Relaxed structures: Mg2Ga

One point defect at a time was put into Mg2Ga: Mg vacancy (13-fold site); Mg-on-Ga antisite (site 2 of 2). The perfect cell has 54 atoms. Its lattice was held, and the atoms relaxed.

Mg2Ga (P31m), relaxed in r2SCAN:
{"group": "P31m", "cell": {"a": 7.762, "c": 3.392}, "sites": [["Ga", "1a", 0, 0, 0.0003], ["Ga", "2b", "1/3", "2/3", 0.4991], ["Mg", "3c", 0, 0.2797, 0.5003], ["Mg", "3c", 0, 0.6192, 0.0002]]}

Mg2Ga (P31m), relaxed in PBEsol:
{"group": "P31m", "cell": {"a": 7.772, "c": 3.374}, "sites": [["Ga", "1a", 0, 0, 0.0004], ["Ga", "2b", "1/3", "2/3", 0.4992], ["Mg", "3c", 0, 0.281, 0.5003], ["Mg", "3c", 0, 0.6203, 0.0001]]}

A neutral Mg vacancy (13-fold site) in Mg2Ga (P31m), 54-atom cell, relaxed in r2SCAN:
53
Lattice="7.7622 0 6.7839 -3.8811 6.7223 6.7839 -3.8811 -6.7223 6.7839" pbc="T T T"
Ga -0.035 0.061 3.244
Mg -1.046 -1.832 5.012
Mg 2.11 -0.01 5.012
Mg -1.068 1.849 5.09
Mg -2.399 -4.097 6.777
Mg 1.462 -2.533 6.779
Mg -2.934 -0.052 6.795
Ga 0.008 -0.014 6.79
Mg 4.747 0.029 6.777
Mg 1.512 2.515 6.795
Mg -2.396 4.15 6.802
Ga -0.007 -4.478 8.458
Ga 3.881 -2.233 8.458
Mg -1.054 -1.85 8.536
Mg 2.129 -0.012 8.536
Mg -1.059 1.835 8.514
Ga -3.874 2.206 8.466
Ga 0.026 4.458 8.466
Ga -3.842 -2.209 8.564
Ga 3.834 2.223 8.564
Mg -2.404 4.165 10.12
Mg -2.425 -4.152 10.157
Mg 1.491 -2.583 10.183
Mg -2.951 -0.017 10.22
Mg 4.808 0.024 10.157
Mg 1.49 2.547 10.22
Ga 0.006 -0.011 10.293
Ga -0.021 -4.531 11.771
Ga 3.934 -2.247 11.771
Mg 2.763 -4.785 11.897
Ga -3.859 -2.247 11.928
Mg -5.615 0.005 11.907
Mg -1.118 1.937 11.871
Ga 3.876 2.219 11.928
Ga -3.894 2.254 11.851
Ga -0.006 4.499 11.851
Mg 2.803 4.865 11.907
Mg -0.997 -1.939 11.971
Mg 2.178 -0.106 11.971
Ga -0.048 0.082 13.543
Ga 3.847 -6.664 13.623
Mg -2.927 0.002 13.561
Mg 1.462 2.536 13.561
Mg 2.7 -4.676 15.171
Mg -0.978 -1.892 15.198
Mg 2.128 -0.099 15.198
Mg -5.557 0.006 15.233
Mg 2.774 4.816 15.233
Mg -1.096 1.898 15.261
Mg -2.925 -0.039 16.935
Mg 1.497 2.513 16.935
Mg 1.482 -2.567 17.022
Ga -0.005 0.009 16.965

A neutral Mg vacancy (13-fold site) in Mg2Ga (P31m), 54-atom cell, relaxed in PBEsol:
53
Lattice="7.7723 0 6.7485 -3.8862 6.731 6.7485 -3.8862 -6.731 6.7485" pbc="T T T"
Ga -0.029 0.051 3.238
Mg -1.057 -1.842 4.999
Mg 2.124 -0.006 4.999
Mg -1.076 1.863 5.053
Mg -2.392 -4.135 6.739
Mg 1.462 -2.533 6.74
Mg 4.777 0.004 6.739
Mg -2.929 -0.027 6.76
Ga 0.002 -0.004 6.756
Mg 1.488 2.523 6.76
Mg -2.4 4.158 6.762
Ga -0.006 -4.479 8.418
Ga -3.851 -2.22 8.45
Ga 3.882 -2.234 8.418
Ga -3.886 2.207 8.43
Ga 3.848 2.225 8.45
Ga 0.031 4.469 8.43
Mg -1.061 -1.862 8.479
Mg 2.142 -0.012 8.479
Mg -1.072 1.857 8.47
Mg -2.424 -4.157 10.104
Mg 1.487 -2.576 10.144
Mg 4.812 0.021 10.104
Mg -2.415 4.183 10.073
Mg -2.95 -0.03 10.155
Ga 0.004 -0.007 10.225
Mg 1.501 2.54 10.155
Ga -0.021 -4.529 11.775
Ga 3.933 -2.246 11.775
Mg -5.6 -0.004 11.83
Mg -1.123 1.946 11.802
Ga -3.898 2.257 11.789
Ga -0.006 4.504 11.789
Mg 2.803 4.848 11.83
Mg 2.757 -4.775 11.856
Ga -3.862 -2.251 11.859
Mg -0.998 -1.939 11.915
Mg 2.179 -0.105 11.915
Ga 3.881 2.219 11.859
Ga 3.863 -6.691 13.53
Mg -2.927 0.006 13.492
Ga -0.053 0.092 13.482
Mg 1.458 2.538 13.492
Mg 2.714 -4.7 15.084
Mg -0.981 -1.895 15.126
Mg 2.132 -0.098 15.126
Mg -5.557 0.002 15.154
Mg -1.106 1.915 15.194
Mg 2.777 4.814 15.154
Mg 1.486 -2.575 16.911
Mg -2.926 -0.025 16.857
Ga -0.01 0.018 16.893
Mg 1.485 2.522 16.857

A neutral Mg-on-Ga antisite (site 2 of 2) in Mg2Ga (P31m), 54-atom cell, relaxed in r2SCAN (doubtful: the cells may differ in a second way, such as a distortion that only some of them made, so their differences needn't come from the stated change):
{"group": "R3", "cell": {"a": 13.445, "c": 20.352}, "sites": [["Ga", "3a", 0, 0, 0.0855], ["Ga", "3a", 0, 0, 0.2393], ["Ga", "3a", 0, 0, 0.4285], ["Ga", "3a", 0, 0, 0.5723], ["Ga", "3a", 0, 0, 0.7631], ["Ga", "9b", 0.0004, 0.6669, 0.4052], ["Ga", "9b", 0.0012, 0.6652, 0.9281], ["Ga", "9b", 0.0041, 0.335, 0.1625], ["Ga", "9b", 0.0043, 0.3357, 0.338], ["Mg", "3a", 0, 0, 0.906], ["Mg", "9b", 0.0813, 0.5088, 0.5843], ["Mg", "9b", 0.0894, 0.2392, 0.5832], ["Mg", "9b", 0.0903, 0.2414, 0.2499], ["Mg", "9b", 0.0926, 0.2367, 0.7535], ["Mg", "9b", 0.0943, 0.2373, 0.4166], ["Mg", "9b", 0.0944, 0.5228, 0.7474], ["Mg", "9b", 0.1884, 0.7461, 0.5001], ["Mg", "9b", 0.1921, 0.1155, 0.3333], ["Mg", "9b", 0.1932, 0.1168, 0.6669], ["Mg", "9b", 0.1936, 0.7441, 0.1668], ["Mg", "9b", 0.1977, 0.7427, 0.8324], ["Mg", "9b", 0.2063, 0.1226, 0.0003]]}

A neutral Mg-on-Ga antisite (site 2 of 2) in Mg2Ga (P31m), 54-atom cell, relaxed in PBEsol:
{"group": "R3", "cell": {"a": 13.462, "c": 20.246}, "sites": [["Ga", "3a", 0, 0, 0.0733], ["Ga", "3a", 0, 0, 0.2503], ["Ga", "3a", 0, 0, 0.4185], ["Ga", "3a", 0, 0, 0.5819], ["Ga", "3a", 0, 0, 0.76], ["Ga", "9b", 0.0001, 0.6665, 0.7496], ["Ga", "9b", 0.0013, 0.6652, 0.9175], ["Ga", "9b", 0.004, 0.3357, 0.3376], ["Ga", "9b", 0.0045, 0.3348, 0.1622], ["Mg", "3a", 0, 0, 0.9165], ["Mg", "9b", 0.0818, 0.5101, 0.5829], ["Mg", "9b", 0.0898, 0.2377, 0.5832], ["Mg", "9b", 0.0914, 0.241, 0.2502], ["Mg", "9b", 0.0939, 0.2369, 0.7536], ["Mg", "9b", 0.095, 0.2369, 0.4161], ["Mg", "9b", 0.0952, 0.2379, 0.0802], ["Mg", "9b", 0.1998, 0.7504, 0.5003], ["Mg", "9b", 0.2006, 0.7513, 0.6666], ["Mg", "9b", 0.2012, 0.1238, 0.1656], ["Mg", "9b", 0.2029, 0.125, 0.6677], ["Mg", "9b", 0.2038, 0.1248, 0.3334], ["Mg", "9b", 0.2048, 0.7465, 0.1666]]}
